Relaxed structures: AlPS2Se2

Superlattices of AlPS2Se2 and AlPS2Te2 were built with (001) interfaces. Each has n planes of Se and then n of Te, and n was varied. Indices refer to the conventional cell of the ordered crystal (P1). On the tetragonal axes of the simpler crystal in which S and Se aren't told apart, (001) is of the type {001}. Each stands free: its atoms and lattice relaxed, so the two kinds of layer share one in-plane lattice. The two pure crystals are given unstrained, in the same structure.

AlPS2TeSe (P1), 1 + 1 superlattice, relaxed in PBEsol:
6
Lattice="5.8439 -0.0648 -0.1394 -0.1011 5.6502 0.0185 2.6814 2.7096 4.5728" pbc="T T T"
Te 4.084 1.426 0.919
S 1.362 4.284 1.242
P 2.608 5.554 2.292
S 7.228 6.744 3.278
Se 4.102 4.364 3.461
Al 2.66 8.316 4.571

AlPS2TeSe (P1), 2 + 2 superlattice, relaxed in r2SCAN:
12
Lattice="5.9066 -0.0392 -0.0603 -0.0783 5.9503 -0.0598 -0.27 -0.3003 9.2137" pbc="T T T"
Te 4.177 1.469 0.968
S 1.436 4.694 1.096
P 2.725 -0.018 2.279
S 1.503 1.211 3.42
Te 4.216 4.542 3.496
Al 2.758 2.68 4.63
Se 1.067 4.03 5.704
S 4.315 1.455 5.785
P 5.586 2.698 6.822
S 4.406 4.02 7.891
Se 1.085 1.432 8.017
Al -0.277 5.641 9.059

AlPS2TeSe (P1), 2 + 2 superlattice, relaxed in PBEsol:
12
Lattice="5.7424 -0.0358 -0.0612 -0.0736 5.7724 -0.039 -0.2635 -0.2591 9.2397" pbc="T T T"
Te 4.022 1.503 0.939
S 1.388 4.465 1.131
P 2.643 -0.028 2.285
S 1.391 1.194 3.412
Te 4.202 4.449 3.557
Al 2.695 2.597 4.647
Se 1.007 3.992 5.69
S 4.199 1.329 5.824
P 5.418 2.633 6.854
S 4.213 3.946 7.92
Se 1.16 1.473 8.092
Al -0.25 5.511 9.105

AlPS2Te2 (P1), relaxed in PBEsol:
6
Lattice="5.7661 -0.1098 0.1329 -0.1189 5.7922 0.0532 -2.6324 -2.6699 4.7845" pbc="T T T"
Te 1.616 4.359 1.152
S 4.367 1.318 1.436
P 3.172 0.029 2.523
S -1.393 -1.193 3.469
Te 1.432 1.245 3.895
Al 3.055 -2.649 4.889
